Relaxed structures: Ba3ZrTi2O9

A uniaxial stress strained Ba3ZrTi2O9 along [100]. Positive strain is tensile. Indices refer to the conventional cell of the ordered crystal (Cmmm). On the cubic axes of the simpler crystal in which Ti and Zr aren't told apart, [100] is of the type <110>. The atoms and the rest of the lattice relaxed, so that the only stress is the imposed one.

Ba3ZrTi2O9 (Cmmm), unstable to distortion according to a learned potential, relaxed in PBE (VASP):
{"group": "Cmmm", "cell": {"a": 5.774, "b": 17.317, "c": 4.113}, "sites": [["Ba", "2c", 0, 0.5, 0.5], ["Ba", "4j", 0, 0.171, 0.5], ["O", "2d", 0, 0, 0.5], ["O", "4e", 0.25, 0.25, 0], ["O", "4j", 0, 0.3313, 0.5], ["O", "8p", 0.2404, 0.4133, 0], ["Ti", "4i", 0, 0.3323, 0], ["Zr", "2a", 0, 0, 0]]}

Ba3ZrTi2O9 (Cmmm), -3% uniaxial strain along [100], relaxed in PBE (VASP):
{"group": "Cmmm", "cell": {"a": 5.601, "b": 17.434, "c": 4.146}, "sites": [["Ba", "2c", 0, 0.5, 0.5], ["Ba", "4j", 0, 0.1707, 0.5], ["O", "2d", 0, 0, 0.5], ["O", "4e", 0.25, 0.25, 0], ["O", "4j", 0, 0.331, 0.5], ["O", "8p", 0.2412, 0.4129, 0], ["Ti", "4i", 0, 0.3318, 0], ["Zr", "2a", 0, 0, 0]]}

Ba3ZrTi2O9 (Cmmm), -1.5% uniaxial strain along [100], relaxed in PBE (VASP):
{"group": "Cmmm", "cell": {"a": 5.687, "b": 17.372, "c": 4.129}, "sites": [["Ba", "2c", 0, 0.5, 0.5], ["Ba", "4j", 0, 0.1708, 0.5], ["O", "2d", 0, 0, 0.5], ["O", "4e", 0.25, 0.25, 0], ["O", "4j", 0, 0.3311, 0.5], ["O", "8p", 0.2408, 0.4131, 0], ["Ti", "4i", 0, 0.332, 0], ["Zr", "2a", 0, 0, 0]]}

Ba3ZrTi2O9 (Cmmm), +1.5% uniaxial strain along [100], relaxed in PBE (VASP):
{"group": "Cmmm", "cell": {"a": 5.861, "b": 17.267, "c": 4.097}, "sites": [["Ba", "2c", 0, 0.5, 0.5], ["Ba", "4j", 0, 0.1713, 0.5], ["O", "2d", 0, 0, 0.5], ["O", "4e", 0.25, 0.25, 0], ["O", "4j", 0, 0.3314, 0.5], ["O", "8p", 0.2401, 0.4135, 0], ["Ti", "4i", 0, 0.3326, 0], ["Zr", "2a", 0, 0, 0]]}

Ba3ZrTi2O9 (Cmmm), +3% uniaxial strain along [100], relaxed in PBE (VASP):
{"group": "Cmmm", "cell": {"a": 5.947, "b": 17.223, "c": 4.082}, "sites": [["Ba", "2c", 0, 0.5, 0.5], ["Ba", "4j", 0, 0.1715, 0.5], ["O", "2d", 0, 0, 0.5], ["O", "4e", 0.25, 0.25, 0], ["O", "4j", 0, 0.3316, 0.5], ["O", "8p", 0.2397, 0.4137, 0], ["Ti", "4i", 0, 0.333, 0], ["Zr", "2a", 0, 0, 0]]}

Ba3ZrTi2O9 (Cmmm), +3% uniaxial strain along [100], other dimensions held, relaxed in PBE (VASP):
{"group": "Cmmm", "cell": {"a": 5.947, "b": 17.317, "c": 4.113}, "sites": [["Ba", "2c", 0, 0.5, 0.5], ["Ba", "4j", 0, 0.1718, 0.5], ["O", "2d", 0, 0, 0.5], ["O", "4e", 0.25, 0.25, 0], ["O", "4j", 0, 0.3316, 0.5], ["O", "8p", 0.2398, 0.4137, 0], ["Ti", "4i", 0, 0.333, 0], ["Zr", "2a", 0, 0, 0]]}
